Relaxed structures: PtSTe

In PtSTe, one Te atom in 9 was replaced by Cl, Sb or Bi. All runs used one cell of 27 atoms, in which the atoms and the lattice relaxed.

PtSTe (P3m1), relaxed in PBE (CP2K):
{"group": "P3m1", "cell": {"a": 3.859, "c": 5.16}, "sites": [["Pt", "1c", "2/3", "1/3", 0.9796], ["S", "1a", 0, 0, 0.756], ["Te", "1b", "1/3", "2/3", 0.2644]]}

Cl substituting for Te in PtSTe (P3m1), 1 in 9, relaxed in PBEsol (VASP):
{"group": "R3m", "cell": {"a": 11.418, "c": 14.466}, "sites": [["Cl", "3a", 0, 0, 0.15], ["Pt", "9b", 0.2211, 0.4421, 0.8989], ["Pt", "9b", 0.2211, 0.1106, 0.5609], ["Pt", "9b", 0.2219, 0.1109, 0.8927], ["S", "9b", 0.1067, 0.5533, 0.9785], ["S", "9b", 0.1072, 0.5536, 0.6357], ["S", "9b", 0.1108, 0.2217, 0.64], ["Te", "3a", 0, 0, 0.4605], ["Te", "3a", 0, 0, 0.7929], ["Te", "18c", 0.0003, 0.3309, 0.1294]]}

Cl substituting for Te in PtSTe (P3m1), 1 in 9, relaxed in PBE (CP2K) (doubtful: it relaxed to a cell whose proportions differ from the given one's by over 8%):
{"group": "R3m", "cell": {"a": 11.496, "c": 15.738}, "sites": [["Cl", "3a", 0, 0, 0.8206], ["Pt", "9b", 0.2214, 0.4428, 0.5666], ["Pt", "9b", 0.2215, 0.1107, 0.2276], ["Pt", "9b", 0.2217, 0.1109, 0.5595], ["S", "9b", 0.1061, 0.5531, 0.6404], ["S", "9b", 0.1081, 0.5541, 0.2982], ["S", "9b", 0.1108, 0.2216, 0.301], ["Te", "3a", 0, 0, 0.1316], ["Te", "3a", 0, 0, 0.4637], ["Te", "18c", 0.0038, 0.3369, 0.4674]]}

Sb substituting for Te in PtSTe (P3m1), 1 in 9, relaxed in PBEsol (VASP):
{"group": "R3m", "cell": {"a": 11.481, "c": 14.28}, "sites": [["Pt", "9b", 0.221, 0.1105, 0.8942], ["Pt", "9b", 0.2214, 0.1107, 0.5632], ["Pt", "9b", 0.2219, 0.4439, 0.8952], ["S", "9b", 0.1069, 0.2139, 0.6458], ["S", "9b", 0.109, 0.2179, 0.9718], ["S", "9b", 0.1108, 0.2215, 0.3084], ["Sb", "3a", 0, 0, 0.7893], ["Te", "3a", 0, 0, 0.1299], ["Te", "3a", 0, 0, 0.4633], ["Te", "18c", 0.0001, 0.3344, 0.1303]]}

Sb substituting for Te in PtSTe (P3m1), 1 in 9, relaxed in PBE (CP2K):
{"group": "R3m", "cell": {"a": 11.599, "c": 15.265}, "sites": [["Pt", "9b", 0.22, 0.11, 0.8935], ["Pt", "9b", 0.221, 0.1105, 0.5644], ["Pt", "9b", 0.2219, 0.4437, 0.8958], ["S", "9b", 0.1072, 0.2143, 0.6422], ["S", "9b", 0.1085, 0.217, 0.967], ["S", "9b", 0.111, 0.2219, 0.3048], ["Sb", "3a", 0, 0, 0.7916], ["Te", "3a", 0, 0, 0.1341], ["Te", "3a", 0, 0, 0.4676], ["Te", "18c", 0.0002, 0.3325, 0.4673]]}

Bi substituting for Te in PtSTe (P3m1), 1 in 9, relaxed in PBEsol (VASP):
{"group": "R3m", "cell": {"a": 11.5, "c": 14.388}, "sites": [["Bi", "3a", 0, 0, 0.7853], ["Pt", "9b", 0.2215, 0.1108, 0.5628], ["Pt", "9b", 0.2215, 0.443, 0.5625], ["Pt", "9b", 0.222, 0.4439, 0.8953], ["S", "9b", 0.1071, 0.2142, 0.6448], ["S", "9b", 0.1088, 0.2176, 0.971], ["S", "9b", 0.1108, 0.2217, 0.3077], ["Te", "3a", 0, 0, 0.1308], ["Te", "3a", 0, 0, 0.4636], ["Te", "18c", 0.0001, 0.3345, 0.1314]]}

Bi substituting for Te in PtSTe (P3m1), 1 in 9, relaxed in PBE (CP2K):
{"group": "R3m", "cell": {"a": 11.614, "c": 15.407}, "sites": [["Bi", "3a", 0, 0, 0.785], ["Pt", "9b", 0.221, 0.1105, 0.5644], ["Pt", "9b", 0.2215, 0.1108, 0.8943], ["Pt", "9b", 0.2218, 0.4437, 0.8961], ["S", "9b", 0.1069, 0.2138, 0.6418], ["S", "9b", 0.108, 0.2161, 0.9658], ["S", "9b", 0.111, 0.2221, 0.3043], ["Te", "3a", 0, 0, 0.1354], ["Te", "3a", 0, 0, 0.4685], ["Te", "18c", 0, 0.3323, 0.4685]]}
